Computed properties of CrMoGe2O4 (R-3m)

This crystal was modelled from MoGeO2 (R-3m) by making a 1 + 1 superlattice of Mo and Cr (0001) planes (on the ordered crystal's own axes).

Method
r2SCAN: meta-GGA DFT (VASP), gave the structure
PBEsol: plane-wave DFT (VASP), relaxed for itself
PET-OMat-S: machine-learned potential, relaxed for itself
BEEF-vdW: plane-wave DFT (VASP), at the r2SCAN geometry

Computing times, on virtual CPUs of a shared Intel Xeon server
Method | k-points | One run
r2SCAN (VASP) | 15×15×15 | not given
PBEsol (VASP) | 15×15×15 | not given
BEEF-vdW (VASP) | 15×15×15 | not given
PET-OMat-S | n/a | under 1 s on 1 CPU
PBEsol+DMFT (w2dynamics) | 14×14×14 | 19 min on 8 CPUs
One run is the wall time to compute the 8-atom cell from scratch, at fixed geometry with those k-points, plus any analysis of its bands, orbitals and charges, which differs between methods. DMFT's k-points and times are for primitive cells, which can have fewer atoms, and one run covers its bands and all the iterations of its loop.

r2SCAN often misses the gap of magnetic compounds like this one. BEEF-vdW is a GGA with nonlocal correlation for dispersion forces, fitted with surface chemistry in mind. The density of states is a broadened average over interpolated bands, and can be 20% or more from the value at the Fermi level itself. The spins were started parallel, and another order may lie lower. A review of the runs doubts the density of states from PBEsol (VASP), as the average over energy may be far from the value at the Fermi level itself, and can even change the other way.

Structure
Trigonal, R-3m (No. 166, hexagonal axes), with a = 2.878 Å, c = 39.788 Å
O 6c (0, 0, 0.1932), 6c (0, 0, 0.3005)
Ge 6c (0, 0, 0.2461)
Cr 3b (0, 0, 1/2)
Mo 3a (0, 0, 0)

Properties
Property | r2SCAN | PBEsol | PET-OMat-S | BEEF-vdW
Formation energy (eV/atom) | −1.498 | −1.412 | n/a | n/a
Spin moment per atom (μB) | 0.37 | 0.36 | n/a | 0.37
Volume per atom (Å³) | 11.90 | 11.72 | 13.57 | n/a
Bulk modulus (GPa) | n/a | n/a | 107 | n/a
Density of states within 0.4 eV of E_F (states/eV per atom) | 0.24 | 0.38 | n/a | 0.30

It has no band gap in r2SCAN. Dynamical mean-field theory (PBEsol+DMFT in w2dynamics; U = 5.7 eV and J = 0.7 eV on Cr d; U = 3.7 eV and J = 0.53 eV on Mo d; a static U of 8 eV on O p) describes the paramagnet at 600 K. Such results depend on U and J, and some true Mott insulators stay metals. The paramagnet is a metal whose carriers scatter off the localised d electrons of Cr, so no mass enhancement is given. It has unscreened d moments of up to 2.9 μB.

Stability
At 0 K, PET-OMat-S finds no imaginary vibration in a supercell of 32 atoms.